Tetragonal Li2MgPbSe4 from first principles

Li2MgPbSe4 was modelled from Na2MgSnSe4 (I-4) by replacing Na by Li, then replacing Sn by Pb.

How was it computed?
Structure relaxed by HSE06 in our DFT code. Relaxed separately: r2SCAN (our DFT code), the machine-learned potential SevenNet-l3i5 and r2SCAN+rVV10 (VASP).

Computing times, on virtual CPUs of a shared AMD EPYC server
Method | k-points | One run
HSE06 (our DFT code) | 4×4×4 | 72 s on 2 CPUs
r2SCAN (our DFT code) | 6×6×6 | 74 s on 1 CPU
r2SCAN+rVV10 (VASP) | 6×6×6 | not given
HLE17 (VASP) | 6×6×6 | not given
DD-r2SCANH (our DFT code) | 3×3×3 | 87 s on 1 CPU
SevenNet-l3i5 | n/a | under 1 s on 1 CPU
One run is the wall time to compute the 8-atom cell from scratch, at fixed geometry with those k-points, plus any analysis of its bands, orbitals and charges, which differs between methods. One run of DD-r2SCANH (our DFT code) leaves out the run for its permittivity. Semilocal runs correct the energies, forces and stresses of HSE06 (our DFT code) for a coarse k-mesh, and a single run's time leaves them out.

Spin-orbit coupling is left out of the properties listed below, though the crystal holds Pb.

Where are the atoms?
{"space_group": "I-4 (No. 82)", "abc_angstrom": [6.006, 6.006, 11.745], "angles": [90, 90, 90], "sites": [["Li", "2a", 0, 0, 0], ["Li", "2d", 0.5, 0, 0.25], ["Mg", "2b", 0, 0, 0.5], ["Se", "8g", 0.2555, 0.249, 0.3787], ["Pb", "2c", 0, 0.5, 0.25]]}

Li has 4 Se at 2.54 to 2.58 Å; Mg has 4 Se at 2.57 Å; Pb has 4 Se at 2.63 Å.

What does the calculation predict?
Property | Method and value
Band gap (eV) | HSE06 gives 1.91, r2SCAN gives 1.33, r2SCAN+rVV10 gives 1.28
Formation energy (eV/atom) | HSE06 gives −0.951, r2SCAN gives −0.997, SevenNet-l3i5 gives −0.818, r2SCAN+rVV10 gives −0.976
Volume per atom (Å³) | HSE06 gives 26.48, r2SCAN gives 26.51, SevenNet-l3i5 gives 27.58, r2SCAN+rVV10 gives 26.08
Bulk modulus (GPa) | SevenNet-l3i5 gives 27
Harmonic-mean hole mass (m_e) | r2SCAN gives 0.57, r2SCAN+rVV10 gives 0.57
Shear modulus (GPa) | SevenNet-l3i5 gives 11

In HSE06 the gap is direct. HLE17 in the program VASP disagrees on the harmonic-mean hole mass, giving 0.85 m_e.

What is known of its stability?
At 0 K, HSE06 finds no imaginary vibration at the zone centre.